Relaxed structures: Ti6Ga2P

In Ti6Ga2P, every Ga atom was replaced by Al, Si or In. Each began in the structure of Ti6Ga2P, and the atoms and the lattice relaxed within its symmetry.

Ti6Ga2P (P-62m), relaxed in MS-PBEl (VASP):
{"group": "P-62m", "cell": {"a": 6.93, "c": 3.461}, "sites": [["Ga", "2c", "1/3", "2/3", 0], ["P", "1b", 0, 0, 0.5], ["Ti", "3f", 0, 0.2524, 0], ["Ti", "3g", 0, 0.6097, 0.5]]}

Ti6Al2P (P-62m), relaxed in MS-PBEl (VASP):
{"group": "P-62m", "cell": {"a": 7.183, "c": 3.289}, "sites": [["Al", "2c", "1/3", "2/3", 0], ["P", "1b", 0, 0, 0.5], ["Ti", "3f", 0, 0.2568, 0], ["Ti", "3g", 0, 0.6147, 0.5]]}

Ti6Si2P (P-62m), relaxed in PBEsol (our DFT code):
{"group": "P-62m", "cell": {"a": 6.737, "c": 3.423}, "sites": [["P", "1b", 0, 0, 0.5], ["Si", "2c", "1/3", "2/3", 0], ["Ti", "3f", 0, 0.2545, 0], ["Ti", "3g", 0, 0.5999, 0.5]]}

Ti6Si2P (P-62m), relaxed in MS-PBEl (VASP):
{"group": "P-62m", "cell": {"a": 6.79, "c": 3.478}, "sites": [["P", "1b", 0, 0, 0.5], ["Si", "2c", "1/3", "2/3", 0], ["Ti", "3f", 0, 0.2538, 0], ["Ti", "3g", 0, 0.5983, 0.5]]}

Ti6In2P (P-62m), relaxed in PBEsol (our DFT code):
{"group": "P-62m", "cell": {"a": 7.187, "c": 3.452}, "sites": [["In", "2c", "1/3", "2/3", 0], ["P", "1b", 0, 0, 0.5], ["Ti", "3f", 0, 0.2386, 0], ["Ti", "3g", 0, 0.6333, 0.5]]}

Ti6In2P (P-62m), relaxed in MS-PBEl (VASP):
{"group": "P-62m", "cell": {"a": 7.234, "c": 3.511}, "sites": [["In", "2c", "1/3", "2/3", 0], ["P", "1b", 0, 0, 0.5], ["Ti", "3f", 0, 0.2391, 0], ["Ti", "3g", 0, 0.6303, 0.5]]}

Ti6Si2P (P-62m), held on the lattice of Ti6Ga2P, relaxed in r2SCAN (our DFT code):
{"group": "P-62m", "cell": {"a": 6.939, "c": 3.428}, "sites": [["P", "1b", 0, 0, 0.5], ["Si", "2c", "1/3", "2/3", 0], ["Ti", "3f", 0, 0.2559, 0], ["Ti", "3g", 0, 0.5994, 0.5]]}

Ti6Si2P (P-62m), held on the lattice of Ti6Ga2P, relaxed in PBEsol (our DFT code):
{"group": "P-62m", "cell": {"a": 6.887, "c": 3.4}, "sites": [["P", "1b", 0, 0, 0.5], ["Si", "2c", "1/3", "2/3", 0], ["Ti", "3f", 0, 0.2558, 0], ["Ti", "3g", 0, 0.6009, 0.5]]}

Ti6Si2P (P-62m), held on the lattice of Ti6Ga2P, relaxed in MS-PBEl (VASP):
{"group": "P-62m", "cell": {"a": 6.931, "c": 3.461}, "sites": [["P", "1b", 0, 0, 0.5], ["Si", "2c", "1/3", "2/3", 0], ["Ti", "3f", 0, 0.2551, 0], ["Ti", "3g", 0, 0.5988, 0.5]]}
